Relaxed structures: DyPtSb

Films of DyPtSb with (110) faces were cut to different thicknesses. Each has the bulk's composition, and bare surfaces. The in-plane lattice was held at the bulk's, and all atoms relaxed.

DyPtSb (F-43m), spin-polarized, relaxed in PBEsol (our DFT code):
{"group": "F-43m", "cell": {"a": 6.536}, "sites": [["Dy", "4a", 0, 0, 0], ["Pt", "4c", 0.25, 0.25, 0.25], ["Sb", "4b", 0, 0, 0.5]]}

DyPtSb (F-43m), spin-polarized, relaxed in r2SCAN (VASP):
{"group": "F-43m", "cell": {"a": 6.591}, "sites": [["Dy", "4a", 0, 0, 0], ["Pt", "4c", 0.25, 0.25, 0.25], ["Sb", "4b", 0, 0, 0.5]]}

DyPtSb (F-43m), spin-polarized, relaxed in MS0 (VASP):
{"group": "F-43m", "cell": {"a": 6.54}, "sites": [["Dy", "4a", 0, 0, 0], ["Pt", "4c", 0.25, 0.25, 0.25], ["Sb", "4b", 0, 0, 0.5]]}

The (110) surface of DyPtSb (F-43m), 4.6 Å film, spin-polarized, relaxed in PBEsol (our DFT code):
6
Lattice="6.5359 0 0 0 4.6216 0 0 0 15.3107" pbc="T T F"
Dy 3.258 2.311 6.423
Sb 6.478 2.311 6.51
Pt 4.97 0 6.733
Pt 1.702 2.311 8.578
Sb 3.21 0 8.801
Dy 6.525 0 8.888
